CaGa2AsPO7 (R3)

This crystal was derived from CaGa2As2O7 (R32) by replacing 50% of the As by P in an ordered pattern.

Structure relaxed by HSE06 in the program VASP. Also run on that structure: r2SCAN+rVV10 (VASP). Relaxed separately: r2SCAN (VASP) and the machine-learned potential MACE-MPA-0.

Computing times, on virtual CPUs of a shared Intel Xeon server
Method | k-points | One run
HSE06 (VASP) | 3×3×3 | 4.8 min on 16 CPUs
r2SCAN (VASP) | 6×6×6 | 2.7 min on 4 CPUs
r2SCAN+rVV10 (VASP) | 6×6×6 | 6.5 min on 4 CPUs
LMBJ (VASP) | 6×6×6 | 5.5 min on 4 CPUs
DD-r2SCANH (VASP) | 3×3×3 | 4 min on 12 CPUs
HSE06+BSE (VASP) | 6×6×6 | 77 min on 16 CPUs
MACE-MPA-0 | n/a | under 1 s on 1 CPU
One run is the wall time to compute the 12-atom cell from scratch, at fixed geometry with those k-points, plus any analysis of its bands, orbitals and charges, which differs between methods. One run of DD-r2SCANH (VASP) leaves out the run for its permittivity. Semilocal runs correct the energies, forces and stresses of HSE06 (VASP) for a coarse k-mesh, and a single run's time leaves them out. The time of a method with +BSE in its name includes its semilocal bands and screening, but not the run whose gap it borrows.

The formation energy's elemental references include orthorhombic P. The HSE06 k-mesh is coarse, which can put its gap about 0.05 eV off.

Band gap (eV): HSE06 gives 4.95, r2SCAN gives 3.96, r2SCAN+rVV10 gives 3.92
Formation energy (eV/atom): HSE06 gives −2.033, r2SCAN gives −2.111, MACE-MPA-0 gives −2.064
Volume per atom (Å³): HSE06 gives 15.11, r2SCAN gives 15.02, MACE-MPA-0 gives 15.68
Harmonic-mean electron mass (m_e): HSE06 gives 1.980, r2SCAN gives 1.962

In HSE06 the gap is direct; the valence edge is mainly O p and P p. The hybrid DD-r2SCANH in the program VASP disagrees on the band gap, giving 6.37 eV. Excitons were added by the Bethe-Salpeter equation (HSE06+BSE, in VASP), on PBEsol bands moved rigidly to the gap of HSE06. In tests, such excitons' binding energies lay up to 35% above those of published calculations. The ions are held still. In a polar crystal their screening weakens the real binding, at times severalfold if it is well under 1 eV. The equation's k-mesh and limited bands can put its refractive index 5% off, or 10% near the absorption edge. HSE06's gap is often 1 to 3 eV too narrow in a wide-gap crystal, and about 1 eV in a thin film, which puts the excitons too low by as much, and an index up to 15% too high. In HSE06+BSE, the lowest direct exciton's binding energy is 0.95 eV, the lowest bright exciton's energy is 4.00 eV and the mean refractive index at 589 nm is 1.90. The binding energy counts from the smallest direct gap, and that exciton is bright.

At 0 K, MACE-MPA-0 finds it unstable, with imaginary vibration at the zone centre (down to 51i cm⁻¹).

Trigonal, R3 (No. 146, hexagonal axes), with a = 5.119 Å, c = 23.963 Å
O 3a (0, 0, 0.4985), 9b (0.0428, 0.3006, 0.2702), 9b (0.3797, 0.0226, 0.0625)
Ca 3a (0, 0, 0.0007)
Ga 3a (0, 0, 0.4251), 3a (0, 0, 0.5714)
P 3a (0, 0, 0.2386)
As 3a (0, 0, 0.7676)

Ca has 6 O at 2.40 to 2.53 Å; Ga has 4 O at 1.75 to 1.88 Å; As has 3 O at 1.79 Å.